Relaxed structures: Ta3VO10

The amount of N in Ta3VO10 was varied, by putting it in place of one O atom (site 6 of 10) in cells of 28 and 14 atoms. In each cell the atoms and the lattice relaxed.

Ta3VO10 (Pm), relaxed in WC (SIESTA):
{"group": "Pm", "cell": {"a": 3.877, "b": 3.789, "c": 12.705, "beta": 90.51}, "sites": [["O", "1a", 0.0065, 0, 0.6766], ["O", "1a", 0.4809, 0, 0.8471], ["O", "1a", 0.502, 0, 0.15], ["O", "1a", 0.9938, 0, 0.9957], ["O", "1a", 0.9971, 0, 0.3191], ["O", "1b", 0.0007, 0.5, 0.5111], ["O", "1b", 0.4917, 0.5, 0.3612], ["O", "1b", 0.4997, 0.5, 0.6511], ["O", "1b", 0.9937, 0.5, 0.8052], ["O", "1b", 0.9965, 0.5, 0.1886], ["Ta", "1a", 0.0148, 0, 0.1436], ["Ta", "1a", 0.9592, 0, 0.844], ["Ta", "1b", 0.9786, 0.5, 0.36], ["V", "1b", 0.0849, 0.5, 0.6469]]}

N substituting for O (site 6 of 10) in Ta3VO10 (Pm), 5% N, spin-polarized, relaxed in r2SCAN (VASP):
28
Lattice="-3.9281 3.7876 -0.0006 3.9281 3.7876 0.0006 0.1055 -3.7876 -12.7316" pbc="T T T"
Ta 0.192 -0.004 -10.917
Ta 0.192 3.792 -10.917
O 2.055 -0.062 -10.827
O -1.873 0.062 -10.827
O -0.003 -1.894 -10.352
O 0.141 1.894 -10.347
O 0.058 0 -8.634
O 0.058 3.788 -8.634
N -1.923 1.894 -8.201
O 2.007 1.894 -8.19
Ta -0.016 -1.894 -8.128
Ta 0.073 1.894 -8.133
O 0.124 1.894 -6.204
O 3.905 1.894 -6.201
O -1.96 1.894 -4.505
V 0.386 1.894 -4.479
V 0.365 5.681 -4.494
O 1.986 1.894 -4.376
O 0.06 0.001 -4.105
O 0.06 3.787 -4.105
O -0.051 1.894 -2.48
O 0.032 5.681 -2.477
Ta -0.194 -0.003 -1.985
Ta -0.194 3.79 -1.985
O -2.027 3.824 -1.947
O 1.901 3.752 -1.946
O -0.026 3.787 -0.057
O 3.902 3.788 -0.057

N substituting for O (site 6 of 10) in Ta3VO10 (Pm), 5% N, spin-polarized, relaxed in PBE (VASP):
28
Lattice="-3.9576 3.8161 -0.0015 3.9576 3.8161 0.0015 0.1036 -3.8161 -12.8361" pbc="T T T"
Ta 0.196 -0.003 -11.013
Ta 0.196 3.819 -11.013
O -1.891 0.05 -10.929
O 2.067 -0.05 -10.928
O 0.008 -1.908 -10.436
O 0.13 1.908 -10.432
O 0.055 0 -8.709
O 0.055 3.816 -8.709
Ta -0.011 -1.908 -8.203
N -1.939 1.908 -8.249
Ta 0.063 1.908 -8.206
O 2.021 1.908 -8.211
O 0.089 1.908 -6.258
O 0.008 5.724 -6.258
O -1.984 1.908 -4.528
V 0.381 1.908 -4.529
O 1.989 1.908 -4.456
V 0.365 5.724 -4.535
O 0.055 0.002 -4.133
O 0.055 3.814 -4.133
O -0.028 1.908 -2.491
O 0.009 5.724 -2.491
Ta -0.192 -0.001 -2.003
O -2.035 3.832 -1.952
Ta -0.192 3.817 -2.003
O 1.922 3.801 -1.951
O -0.024 3.816 -0.057
O 3.934 3.816 -0.055

N substituting for O (site 6 of 10) in Ta3VO10 (Pm), 5% N, spin-polarized, relaxed in WC (SIESTA):
28
Lattice="-3.9091 3.7885 -0.0001 3.9091 3.7885 0.0001 0.1068 -3.7885 -12.7047" pbc="T T T"
Ta 0.162 -0.002 -10.886
Ta 0.162 3.79 -10.886
O -1.863 0.049 -10.803
O 2.046 -0.049 -10.803
O 0.009 -1.894 -10.322
O 0.129 1.894 -10.321
O 0.058 0 -8.638
O 0.058 3.788 -8.638
N -1.908 1.894 -8.205
Ta 0.008 -1.894 -8.123
Ta 0.068 1.894 -8.121
O 2.002 1.894 -8.116
O 0.038 1.894 -6.196
O 0.075 5.683 -6.199
V 0.376 1.894 -4.478
V 0.373 5.683 -4.473
O -1.93 1.894 -4.412
O 1.985 1.894 -4.449
O 0.058 0.002 -4.099
O 0.058 3.787 -4.099
O 0.009 1.894 -2.465
O -0.026 5.683 -2.468
Ta -0.18 0.001 -1.981
Ta -0.18 3.787 -1.981
O -2.023 3.772 -1.944
O 1.886 3.805 -1.944
O -0.031 3.788 -0.056
O 3.878 3.789 -0.056

N substituting for O (site 6 of 10) in Ta3VO10 (Pm), 10% N, spin-polarized, relaxed in r2SCAN (VASP) (doubtful):
14
Lattice="0 -3.7881 0 -3.9361 0 -0.0023 0.1004 0 -12.7668" pbc="T T T"
Ta -3.763 0 -10.946
O -1.892 0 -10.845
O 0.056 -1.894 -10.41
O 0.057 0 -8.62
N -1.921 -1.894 -8.394
Ta 0.045 -1.894 -8.116
O -3.886 -1.894 -6.2
V -3.557 -1.894 -4.473
O -1.956 -1.894 -4.434
O -3.875 0 -4.105
O -0.01 -1.894 -2.476
O -2.033 0 -1.952
Ta -0.201 0 -1.972
O -0.029 0 -0.056

N substituting for O (site 6 of 10) in Ta3VO10 (Pm), 10% N, spin-polarized, relaxed in PBE (VASP):
14
Lattice="0 -3.8211 0 -3.9573 0 -0.0041 0.095 0 -12.859" pbc="T T T"
Ta -3.792 0 -11.024
O -1.909 0 -10.931
O 0.052 -1.911 -10.487
O 0.053 0 -8.686
N -1.934 -1.911 -8.454
Ta 0.044 -1.911 -8.18
O 0.046 -1.911 -6.247
V -3.584 -1.911 -4.512
O -1.978 -1.911 -4.48
O -3.901 0 -4.131
O -0.011 -1.911 -2.484
O -2.036 0 -1.955
Ta -0.191 0 -1.982
O -0.028 0 -0.051

N substituting for O (site 6 of 10) in Ta3VO10 (Pm), 10% N, spin-polarized, relaxed in WC (SIESTA):
14
Lattice="0 -3.7945 0 -3.8988 0 -0.0027 0.098 0 -12.7361" pbc="T T T"
Ta -3.791 0 -10.908
O -1.878 0 -10.787
O 0.057 -1.897 -10.388
O 0.058 0 -8.606
N -1.894 -1.897 -8.42
Ta 0.056 -1.897 -8.105
O -3.845 -1.897 -6.192
V -3.528 -1.897 -4.462
O -1.922 -1.897 -4.415
O -3.84 0 -4.097
O -0.01 -1.897 -2.46
Ta -0.168 0 -1.967
O -2.017 0 -1.945
O -0.034 0 -0.049
